Relaxed structures: GaAlN2

Superlattices of GaAlN2 and InAlN2 were built with (001) interfaces. Each has n planes of Ga and then n of In, and n was varied. Each stands free: its atoms and lattice relaxed, so the two kinds of layer share one in-plane lattice. The two pure crystals are given unstrained, in the same structure.

GaAlN2 (I-42d), relaxed in AM05 (VASP):
{"group": "I-42d", "cell": {"a": 4.433, "c": 8.88}, "sites": [["Al", "4a", 0, 0, 0], ["Ga", "4b", 0, 0, 0.5], ["N", "8d", 0.2386, 0.25, 0.125]]}

InGaAl2N4 (I-4), 1 + 1 superlattice, relaxed in PBE (Quantum ESPRESSO):
{"group": "I-4", "cell": {"a": 4.606, "c": 9.129}, "sites": [["Al", "2a", 0, 0, 0], ["Al", "2d", 0, 0.5, 0.75], ["Ga", "2c", 0, 0.5, 0.25], ["In", "2b", 0, 0, 0.5], ["N", "8g", 0.2195, 0.2335, 0.868]]}

InGaAl2N4 (I-4), 1 + 1 superlattice, relaxed in AM05 (VASP):
{"group": "I-4", "cell": {"a": 4.564, "c": 9.055}, "sites": [["Al", "2a", 0, 0, 0], ["Al", "2d", 0, 0.5, 0.75], ["Ga", "2c", 0, 0.5, 0.25], ["In", "2b", 0, 0, 0.5], ["N", "8g", 0.221, 0.2327, 0.8676]]}

InGaAl2N4 (P2221), 2 + 2 superlattice, relaxed in PBE (Quantum ESPRESSO):
{"group": "P222_1", "cell": {"a": 4.605, "b": 9.143, "c": 4.603}, "sites": [["Al", "2c", 0, 0.3688, 0.25], ["Al", "2d", 0.5, 0.1191, 0.25], ["Ga", "2c", 0, 0.1184, 0.75], ["In", "2d", 0.5, 0.369, 0.75], ["N", "2a", 0.2669, 0, 0], ["N", "2b", 0.2035, 0.5, 0], ["N", "4e", 0.2365, 0.2368, 0.4699]]}

InGaAl2N4 (I-4), 3 + 3 superlattice, relaxed in PBE (Quantum ESPRESSO):
{"group": "I-4", "cell": {"a": 4.606, "c": 27.4}, "sites": [["Al", "2b", 0, 0, 0.5], ["Al", "2c", 0, 0.5, 0.25], ["Al", "4e", 0, 0, 0.171], ["Al", "4f", 0, 0.5, 0.5877], ["Ga", "2d", 0, 0.5, 0.75], ["Ga", "4e", 0, 0, 0.3294], ["In", "2a", 0, 0, 0], ["In", "4f", 0, 0.5, 0.087], ["N", "8g", 0.2015, 0.252, 0.5437], ["N", "8g", 0.2199, 0.2622, 0.8685], ["N", "8g", 0.2358, 0.2522, 0.2104]]}

InAlN2 (I-42d), relaxed in PBE (Quantum ESPRESSO):
{"group": "I-42d", "cell": {"a": 4.742, "c": 9.276}, "sites": [["Al", "4a", 0, 0, 0], ["In", "4b", 0, 0, 0.5], ["N", "8d", 0.2018, 0.25, 0.125]]}
